Relaxed structures: GeC

One point defect at a time was put into a sheet of GeC: C vacancy; C-on-Ge antisite. The perfect cell has 32 atoms. Its lattice was held, and the atoms relaxed.

A neutral C vacancy in a sheet of GeC, 32-atom cell, spin-polarized, relaxed in PBE (GPAW):
31
Lattice="-13.0183 0 0 6.5092 -11.2742 0 0 0 13" pbc="T T F"
C -3.267 -11.263 6.5
C 0 -11.273 6.5
C 3.267 -11.263 6.5
Ge -4.957 -10.378 6.5
Ge 4.957 -10.378 6.5
Ge -1.631 -10.331 6.5
Ge 1.631 -10.331 6.5
C -4.878 -8.472 6.5
C -1.626 -8.455 6.5
C 1.626 -8.455 6.5
C 4.878 -8.472 6.5
Ge -6.509 -7.523 6.5
Ge -3.254 -7.521 6.5
Ge 0 -7.516 6.5
Ge 3.254 -7.521 6.5
C -6.509 -5.642 6.5
C -3.253 -5.638 6.5
C 0 -5.638 6.5
C 3.253 -5.638 6.5
Ge -8.14 -4.699 6.5
Ge -4.879 -4.699 6.5
Ge -1.622 -4.696 6.5
Ge 1.622 -4.696 6.5
C -8.14 -2.816 6.5
C -4.878 -2.816 6.5
C -1.612 -2.814 6.5
C 1.612 -2.814 6.5
Ge -9.769 -1.876 6.5
Ge -6.509 -1.875 6.5
Ge -3.249 -1.876 6.5
Ge 0 -1.793 6.5

A neutral C-on-Ge antisite in a sheet of GeC, 32-atom cell, relaxed in PBE (GPAW):
32
Lattice="-13.0183 0 0 6.5092 -11.2742 0 0 0 13" pbc="T T F"
Ge -4.943 -10.454 6.5
Ge 4.943 -10.454 6.5
Ge -1.632 -10.337 6.5
Ge 1.632 -10.337 6.5
C -4.902 -8.52 6.5
C -1.63 -8.454 6.5
C 1.63 -8.454 6.5
C 4.902 -8.52 6.5
Ge -6.509 -7.533 6.5
Ge -3.263 -7.511 6.5
Ge 0 -7.511 6.5
Ge 3.263 -7.511 6.5
C -6.509 -5.637 6.5
C -3.209 -5.587 6.5
C 0 -5.628 6.5
C 3.209 -5.587 6.5
Ge -8.151 -4.689 6.5
Ge -4.867 -4.689 6.5
Ge -1.555 -4.585 6.5
Ge 1.555 -4.585 6.5
C -8.202 -2.804 6.5
C -4.816 -2.804 6.5
C -1.31 -2.635 6.5
C 1.31 -2.635 6.5
Ge -9.897 -1.873 6.5
Ge -6.509 -1.889 6.5
Ge -3.121 -1.873 6.5
C 0 -1.879 6.5
C 0 -0.367 6.5
C -9.772 -0.005 6.5
C -6.509 -0.003 6.5
C -3.247 -0.005 6.5
